Monoclinic Au4Cu5Zn from first principles

The starting structure is a calculated one from the Alexandria database (agm006078540).

Structure relaxed by r2SCAN in our DFT code. Relaxed separately: PBEsol (our DFT code) and the machine-learned potential PET-OMAD-S.

Computing times, on virtual CPUs of a shared AMD EPYC server
Method | k-points | One run
r2SCAN (our DFT code) | 9×9×6 | 1.7 min on 2 CPUs
r2SCAN (VASP) | 9×9×6 | not given
PBEsol (our DFT code) | 9×9×6 | 1.9 min on 1 CPU
HSE06 (our DFT code) | 9×9×6 | 58 s on 16 CPUs
PET-OMAD-S | n/a | under 1 s on 1 CPU
One run is the wall time to compute the 10-atom cell from scratch, at fixed geometry with those k-points, plus any analysis of its bands, orbitals and charges, which differs between methods.

The density of states is a broadened average over interpolated bands, and can be 20% or more from the value at the Fermi level itself.

The crystal is monoclinic (C2/m). Its primitive cell in extended XYZ format, in Å:
10
Lattice="6.9625 -1.9524 0.1563 6.9625 1.9524 0.1563 -1.4777 0 5.1842" pbc="T T T"
Cu 0 0 0
Cu 2.586 0 0.603
Cu 9.861 0 4.894
Cu 4.54 0 3.739
Cu 7.907 0 1.758
Zn -0.739 0 2.592
Au 1.885 0 3.211
Au 10.562 0 2.286
Au 5.372 0 1.082
Au 7.075 0 4.415

Property | r2SCAN | PBEsol | PET-OMAD-S
Formation energy (eV/atom) | −0.078 | −0.080 | −0.086
Volume per atom (Å³) | 14.18 | 13.90 | 13.88
Bulk modulus (GPa) | n/a | 165 | 150
Density of states at E_F (states/eV per atom) | 0.27 | 0.29 | n/a
Shear modulus (GPa) | n/a | 40 | 38
Debye temperature from elasticity (K) | n/a | 237 | 230
Highest phonon at Γ (cm⁻¹) | n/a | 206 | 201

It has no band gap in r2SCAN. It has none in HSE06 either.

At 0 K, PBEsol finds no imaginary vibration at the zone centre.